Computed properties of Ti2W2AlC3 (P3m1)

The starting structure is that of Ta4AlC3 (P6_3/mmc), with Ta replaced by equal parts of Ti and W in one ordered arrangement.

Structure relaxed by r2SCAN in the program VASP. Relaxed separately: the machine-learned potential PET-OMat-S.

Computing times, on virtual CPUs of a shared server
Method | k-points | One run
r2SCAN (VASP) | 12×12×1 | not given
r2SCAN (GPAW) | 12×12×1 | 15 min on 8 CPUs
SCAN (VASP) | 12×12×1 | not given
PET-OMat-S | n/a | under 1 s on 1 CPU
One run is the wall time to compute the 16-atom cell from scratch, at fixed geometry with those k-points, plus any analysis of its bands, orbitals and charges, which differs between methods.

The density of states is a broadened average over interpolated bands, and can be 20% or more from the value at the Fermi level itself. The formation energy's elemental references include diamond-cubic C. The k-mesh alone can make changes of about 3% in the density of states, so its trend here is hardly resolved.

Property | Method and value
Formation energy (eV/atom) | r2SCAN gives −0.501, PET-OMat-S gives −0.434
Volume per atom (Å³) | r2SCAN gives 11.92, PET-OMat-S gives 12.05
Bulk modulus (GPa) | PET-OMat-S gives 209
Density of states within 0.4 eV of E_F (states/eV per atom) | r2SCAN gives 0.28

It has no band gap in r2SCAN, and the states at the Fermi level are mainly W d and Ti d.

At 0 K, PET-OMat-S finds it unstable, with imaginary vibration in a supercell of 64 atoms (down to 45i cm⁻¹).

The crystal is trigonal (P3m1). Its primitive cell in fractional coordinates:
a, b, c = 3.048, 3.048, 23.717 Å; α, β, γ = 90°, 90°, 120°
C 0 0 0.3919
C 0.6667 0.3333 0.8904
C 0.6667 0.3333 0.6073
C 0.3333 0.6667 0.9995
C 0 0 0.1089
C 0.3333 0.6667 0.5002
Al 0 0 0.7484
Al 0.6667 0.3333 0.2507
Ti 0.3333 0.6667 0.3458
Ti 0.3333 0.6667 0.8441
Ti 0.3333 0.6667 0.1553
Ti 0 0 0.5547
W 0.3333 0.6667 0.6577
W 0.6667 0.3333 0.4458
W 0 0 0.9426
W 0.6667 0.3333 0.0567